Relaxed structures: MgPt3

Films of MgPt3 with (111) faces were cut to different thicknesses. Each has the bulk's composition, and bare surfaces. The in-plane lattice was held at the bulk's, and all atoms relaxed.

The (111) surface of MgPt3 (Pm-3m), 4.5 Å film, relaxed in r2SCAN:
8
Lattice="5.5563 0 0 -2.7781 4.8119 0 0 0 15.2578" pbc="T T F"
Mg 2.778 1.604 6.38
Pt 0 1.65 6.535
Pt -1.35 3.987 6.535
Pt 1.35 3.987 6.535
Pt 1.429 0.825 8.723
Pt 4.128 0.825 8.723
Pt 2.778 3.162 8.723
Mg 0 3.208 8.878

The (111) surface of MgPt3 (Pm-3m), 4.5 Å film, relaxed in PBEsol:
8
Lattice="5.5304 0 0 -2.7652 4.7895 0 0 0 15.2578" pbc="T T F"
Mg 2.765 1.596 6.347
Pt 0 1.642 6.546
Pt -1.343 3.968 6.546
Pt 1.343 3.968 6.546
Pt 1.422 0.821 8.712
Pt 4.108 0.821 8.712
Pt 2.765 3.147 8.712
Mg 0 3.193 8.911

The (111) surface of MgPt3 (Pm-3m), 4.5 Å film, relaxed in r2SCAN+SOC:
8
Lattice="5.553 0 0 -2.7765 4.809 0 0 0 15.2578" pbc="T T F"
Mg 2.776 1.603 6.362
Pt 0 1.646 6.539
Pt -1.351 3.986 6.539
Pt 1.351 3.986 6.539
Pt 1.425 0.823 8.719
Pt 4.127 0.823 8.719
Pt 2.776 3.163 8.719
Mg 0 3.206 8.896

The (111) surface of MgPt3 (Pm-3m), 6.8 Å film, relaxed in r2SCAN:
12
Lattice="5.5563 0 0 -2.7781 4.8119 0 0 0 17.5155" pbc="T T F"
Mg 2.778 1.604 6.354
Pt 0 1.635 6.542
Pt -1.362 3.995 6.542
Pt 1.362 3.995 6.542
Pt 1.389 0.802 8.758
Pt 4.167 0.802 8.758
Mg 0 3.208 8.758
Pt 2.778 3.208 8.758
Pt -1.362 2.421 10.974
Pt 1.362 2.421 10.974
Pt 0 4.781 10.974
Mg 0 0 11.161

The (111) surface of MgPt3 (Pm-3m), 6.8 Å film, relaxed in PBEsol:
12
Lattice="5.5304 0 0 -2.7652 4.7895 0 0 0 17.5155" pbc="T T F"
Mg 2.765 1.596 6.345
Pt 0 1.624 6.558
Pt -1.359 3.977 6.558
Pt 1.359 3.977 6.558
Pt 1.383 0.798 8.758
Pt 4.148 0.798 8.758
Mg 0 3.193 8.758
Pt 2.765 3.193 8.758
Pt -1.359 2.408 10.958
Pt 1.359 2.408 10.958
Pt 0 4.762 10.958
Mg 0 0 11.171

The (111) surface of MgPt3 (Pm-3m), 6.8 Å film, relaxed in r2SCAN+SOC:
12
Lattice="5.553 0 0 -2.7765 4.809 0 0 0 17.5155" pbc="T T F"
Mg 2.776 1.603 6.34
Pt 0 1.632 6.542
Pt -1.363 3.993 6.542
Pt 1.363 3.993 6.542
Pt 1.388 0.802 8.758
Pt 4.165 0.802 8.758
Mg 0 3.206 8.758
Pt 2.776 3.206 8.758
Pt -1.363 2.419 10.974
Pt 1.363 2.419 10.974
Pt 0 4.78 10.974
Mg 0 0 11.175

The (111) surface of MgPt3 (Pm-3m), 9.0 Å film, relaxed in r2SCAN:
16
Lattice="5.5563 0 0 -2.7781 4.8119 0 0 0 19.7733" pbc="T T F"
Mg 2.778 1.604 6.354
Pt 0 1.622 6.538
Pt -1.373 4.001 6.538
Pt 1.373 4.001 6.538
Pt 1.397 0.806 8.769
Pt 4.16 0.806 8.769
Mg 0 3.208 8.756
Pt 2.778 3.199 8.769
Mg 0 0 11.017
Pt 2.778 0.009 11.004
Pt 1.397 2.402 11.004
Pt 4.16 2.402 11.004
Pt 0 1.585 13.236
Pt -1.405 4.019 13.236
Pt 1.405 4.019 13.236
Mg 2.778 1.604 13.42

The (111) surface of MgPt3 (Pm-3m), 9.0 Å film, relaxed in PBEsol:
16
Lattice="5.5304 0 0 -2.7652 4.7895 0 0 0 19.7733" pbc="T T F"
Mg 2.765 1.596 6.338
Pt 0 1.613 6.56
Pt -1.368 3.983 6.56
Pt 1.368 3.983 6.56
Pt 1.393 0.804 8.771
Pt 4.138 0.804 8.771
Mg 0 3.193 8.773
Pt 2.765 3.181 8.771
Mg 0 0 11
Pt 2.765 0.012 11.002
Pt 1.393 2.389 11.002
Pt 4.138 2.389 11.002
Pt 0 1.58 13.213
Pt -1.397 3.999 13.213
Pt 1.397 3.999 13.213
Mg 2.765 1.596 13.435

The (111) surface of MgPt3 (Pm-3m), 9.0 Å film, relaxed in r2SCAN+SOC:
16
Lattice="5.553 0 0 -2.7765 4.809 0 0 0 19.7733" pbc="T T F"
Mg 2.776 1.603 6.345
Pt 0 1.622 6.542
Pt -1.371 3.998 6.542
Pt 1.371 3.998 6.542
Pt 1.396 0.806 8.766
Pt 4.157 0.806 8.766
Mg 0 3.206 8.762
Pt 2.776 3.197 8.766
Mg 0 0 11.012
Pt 2.776 0.009 11.008
Pt 1.396 2.4 11.008
Pt 4.157 2.4 11.008
Pt 0 1.584 13.232
Pt -1.405 4.017 13.232
Pt 1.405 4.017 13.232
Mg 2.776 1.603 13.429

The (111) surface of MgPt3 (Pm-3m), 11.3 Å film, relaxed in r2SCAN+SOC:
20
Lattice="5.553 0 0 -2.7765 4.809 0 0 0 22.0311" pbc="T T F"
Mg 2.776 1.603 6.366
Pt 0 1.622 6.537
Pt -1.372 3.998 6.537
Pt 1.372 3.998 6.537
Pt 1.393 0.804 8.776
Pt 4.16 0.804 8.776
Mg 0 3.206 8.753
Pt 2.776 3.201 8.776
Mg 0 0 11.016
Pt 2.776 0 11.016
Pt -1.388 2.405 11.016
Pt 1.388 2.405 11.016
Pt 0 1.608 13.255
Mg 2.776 1.603 13.278
Pt -1.384 4.005 13.255
Pt 1.384 4.005 13.255
Pt 1.404 0.811 15.494
Pt 4.149 0.811 15.494
Pt 2.776 3.187 15.494
Mg 0 3.206 15.665
